Cubic Zr6PdIn from first principles

Zr6PdIn was derived from Zr6PtIn (Pm-3) by replacing Pt by Pd.

We optimised the atoms and lattice with plane-wave r2SCAN in our DFT code, keeping the symmetry. For comparison we relaxed it with the hybrid HSE06 (our DFT code) and PBEsol (our DFT code).

Computing times, on virtual CPUs of a shared AMD EPYC server
Method | k-points | One run
r2SCAN (our DFT code) | 7×7×7 | 36 s on 1 CPU
PBEsol (our DFT code) | 7×7×7 | 22 s on 1 CPU
SCAN+rVV10 (VASP) | 7×7×7 | not given
r2SCAN+SOC (our DFT code) | 7×7×7 | 75 s on 1 CPU
HSE06 (our DFT code) | 6×6×6 | 40 s on 6 CPUs
HSE12 (our DFT code) | 6×6×6 | 40 s on 6 CPUs
One run is the wall time to compute the 8-atom cell from scratch, at fixed geometry with those k-points, plus any analysis of its bands, orbitals and charges, which differs between methods.

The resistivity is only the part that phonons cause in a perfect, ordered crystal, by the Boltzmann equation with harmonic phonons and no thermal expansion. In tests, half of 74 compounds measured 1.1 to 2 times r2SCAN's value, or 1.2 to 2.1 times PBEsol's, in part from their defects. A quarter measured more, carbides often several times as much, and a few about a third less than was computed. With a mean free path under about 3 nm a real metal's resistivity begins to saturate. That is left out, and may be why PBEsol puts titanium's and vanadium's about 25% high. Vanadium's is 60% high in r2SCAN, which makes its coupling too strong. HSE06 tends to make a metal's bands too wide and its moments too large, so a GGA is often nearer to measurement.

The crystal is cubic (Pm-3). Its primitive cell in extended XYZ format, in Å:
8
Lattice="5.5519 0 0 0 5.5519 0 0 0 5.5519" pbc="T T T"
Zr 1.357 0 2.776
Zr 4.195 0 2.776
Zr 2.776 1.357 0
Zr 2.776 4.195 0
Zr 0 2.776 1.357
Zr 0 2.776 4.195
In 2.776 2.776 2.776
Pd 0 0 0

At 0 K, r2SCAN finds no imaginary vibration in a supercell of 64 atoms.

Formation energy (eV/atom): r2SCAN gives −0.296, HSE06 gives −0.283, PBEsol gives −0.306
Volume per atom (Å³): r2SCAN gives 21.39, HSE06 gives 21.39, PBEsol gives 20.62
Resistivity from phonons at 300 K (mean over directions), in μΩ cm: r2SCAN gives 80.9, PBEsol gives 73.6
Bulk modulus (GPa): HSE06 gives 106, PBEsol gives 115

It has no band gap in r2SCAN, and the states at the Fermi level are mainly Zr d. It has none in HSE06 or HSE12 either.